Trigonal AgCoNiAl3 from first principles

This crystal was built from RuCoNiAl3 (P3m1; itself made from NiAl by substitution) by replacing Ru by Ag.

How was it computed?
The geometry is from PBE (VASP, 500 eV cutoff) under symmetry constraints. Values from the machine-learned potential PET-OMat-S follow a separate relaxation.

Computing times, on virtual CPUs of a shared server
Method | k-points | One run
PBE (VASP) | 11×11×8 | 1.7 min on 1 CPU
PET-OMat-S | n/a | under 1 s on 1 CPU
One run is the wall time to compute the 6-atom cell from scratch, at fixed geometry with those k-points, plus any analysis of its bands, orbitals and charges, which differs between methods.

The density of states is a broadened average over interpolated bands, and can be 20% or more from the value at the Fermi level itself. The properties listed below are for a state with no moment on Co or Ni.

What does the calculation predict?
Property | PBE | PET-OMat-S
Formation energy (eV/atom) | −0.348 | −0.349
Volume per atom (Å³) | 13.42 | 13.35
Bulk modulus (GPa) | n/a | 133
Density of states at E_F (states/eV per atom) | 0.45 | n/a

It has no band gap in PBE, and the states at the Fermi level are mainly Co d and Ni d.

What is known of its stability?
At 0 K, PET-OMat-S finds no imaginary vibration in a supercell of 48 atoms.

Where are the atoms?
Trigonal, P3m1 (No. 156), with a = 4.182 Å, c = 5.316 Å
Al 1c (2/3, 1/3, 0.804), 1a (0, 0, 0.500), 1b (1/3, 2/3, 0.197)
Co 1c (2/3, 1/3, 0.340)
Ni 1b (1/3, 2/3, 0.652)
Ag 1a (0, 0, 0.006)